Relaxed structures: Ti2VS4Se2

Biaxial strain was applied to Ti2VS4Se2 in the (0001) plane. Positive strain is tensile. The atoms and the rest of the lattice relaxed, so that the only stress is the imposed one.

Ti2VS4Se2 (P3m1), -1% biaxial strain in the (0001) plane, spin-polarized, relaxed in PBE+D3(BJ):
{"group": "P3m1", "cell": {"a": 3.313, "c": 17.102}, "sites": [["S", "1b", "1/3", "2/3", 0.4149], ["S", "1c", "2/3", "1/3", 0.2597], ["S", "1c", "2/3", "1/3", 0.5785], ["S", "1c", "2/3", "1/3", 0.9184], ["Se", "1b", "1/3", "2/3", 0.0799], ["Se", "1b", "1/3", "2/3", 0.7384], ["Ti", "1a", 0, 0, 0.1774], ["Ti", "1a", 0, 0, 0.8359], ["V", "1a", 0, 0, 0.4968]]}

Ti2VS4Se2 (P3m1), -2% biaxial strain in the (0001) plane, spin-polarized, relaxed in PBE+D3(BJ):
{"group": "P3m1", "cell": {"a": 3.28, "c": 17.234}, "sites": [["S", "1b", "1/3", "2/3", 0.4142], ["S", "1c", "2/3", "1/3", 0.2601], ["S", "1c", "2/3", "1/3", 0.5783], ["S", "1c", "2/3", "1/3", 0.9189], ["Se", "1b", "1/3", "2/3", 0.0798], ["Se", "1b", "1/3", "2/3", 0.7385], ["Ti", "1a", 0, 0, 0.1775], ["Ti", "1a", 0, 0, 0.8361], ["V", "1a", 0, 0, 0.4964]]}

Ti2VS4Se2 (P3m1), -3% biaxial strain in the (0001) plane, spin-polarized, relaxed in PBE+D3(BJ):
{"group": "P3m1", "cell": {"a": 3.247, "c": 17.343}, "sites": [["S", "1b", "1/3", "2/3", 0.4136], ["S", "1c", "2/3", "1/3", 0.2605], ["S", "1c", "2/3", "1/3", 0.5783], ["S", "1c", "2/3", "1/3", 0.9195], ["Se", "1b", "1/3", "2/3", 0.0797], ["Se", "1b", "1/3", "2/3", 0.7386], ["Ti", "1a", 0, 0, 0.1775], ["Ti", "1a", 0, 0, 0.8364], ["V", "1a", 0, 0, 0.496]]}

Ti2VS4Se2 (P3m1), -3% biaxial strain in the (0001) plane, other dimensions held, spin-polarized, relaxed in PBE+D3(BJ):
{"group": "P3m1", "cell": {"a": 3.247, "c": 16.946}, "sites": [["S", "1b", "1/3", "2/3", 0.4126], ["S", "1c", "2/3", "1/3", 0.2622], ["S", "1c", "2/3", "1/3", 0.5804], ["S", "1c", "2/3", "1/3", 0.9207], ["Se", "1b", "1/3", "2/3", 0.0779], ["Se", "1b", "1/3", "2/3", 0.7363], ["Ti", "1a", 0, 0, 0.1775], ["Ti", "1a", 0, 0, 0.8359], ["V", "1a", 0, 0, 0.4966]]}
